Relaxed structures: Mg2Ni3P

In Mg2Ni3P, every P atom was replaced by B or N. Each began in the structure of Mg2Ni3P, and the atoms and the lattice relaxed within its symmetry.

Mg2Ni3P (R-3m), relaxed in PBEsol (our DFT code):
{"group": "R-3m", "cell": {"a": 4.921, "c": 10.752}, "sites": [["Mg", "6c", 0, 0, 0.3742], ["Ni", "9d", 0, 0.5, 0.5], ["P", "3a", 0, 0, 0]]}

Mg2Ni3P (R-3m), relaxed in r2SCAN (our DFT code):
{"group": "R-3m", "cell": {"a": 4.931, "c": 10.776}, "sites": [["Mg", "6c", 0, 0, 0.3742], ["Ni", "9d", 0, 0.5, 0.5], ["P", "3a", 0, 0, 0]]}

Mg2Ni3B (R-3m), relaxed in PBE (VASP):
{"group": "R-3m", "cell": {"a": 4.887, "c": 10.303}, "sites": [["B", "3a", 0, 0, 0], ["Mg", "6c", 0, 0, 0.3735], ["Ni", "9d", 0, 0.5, 0.5]]}

Mg2Ni3N (R-3m), unstable to distortion according to a learned potential, relaxed in PBE (VASP):
{"group": "R-3m", "cell": {"a": 4.891, "c": 10.317}, "sites": [["Mg", "6c", 0, 0, 0.3736], ["N", "3a", 0, 0, 0], ["Ni", "9d", 0, 0.5, 0.5]]}

Mg2Ni3N (R-3m), unstable to distortion according to a learned potential, relaxed in r2SCAN (our DFT code):
{"group": "R-3m", "cell": {"a": 4.844, "c": 10.164}, "sites": [["Mg", "6c", 0, 0, 0.3738], ["N", "3a", 0, 0, 0], ["Ni", "9d", 0, 0.5, 0.5]]}

Mg2Ni3B (R-3m), held on the lattice of Mg2Ni3P, relaxed in PBEsol (our DFT code):
{"group": "R-3m", "cell": {"a": 4.921, "c": 10.752}, "sites": [["B", "3a", 0, 0, 0], ["Mg", "6c", 0, 0, 0.3735], ["Ni", "9d", 0, 0.5, 0.5]]}

Mg2Ni3B (R-3m), held on the lattice of Mg2Ni3P, relaxed in PBE (VASP):
{"group": "R-3m", "cell": {"a": 4.988, "c": 10.862}, "sites": [["B", "3a", 0, 0, 0], ["Mg", "6c", 0, 0, 0.3733], ["Ni", "9d", 0, 0.5, 0.5]]}

Mg2Ni3B (R-3m), held on the lattice of Mg2Ni3P, relaxed in r2SCAN (our DFT code):
{"group": "R-3m", "cell": {"a": 4.931, "c": 10.776}, "sites": [["B", "3a", 0, 0, 0], ["Mg", "6c", 0, 0, 0.3735], ["Ni", "9d", 0, 0.5, 0.5]]}
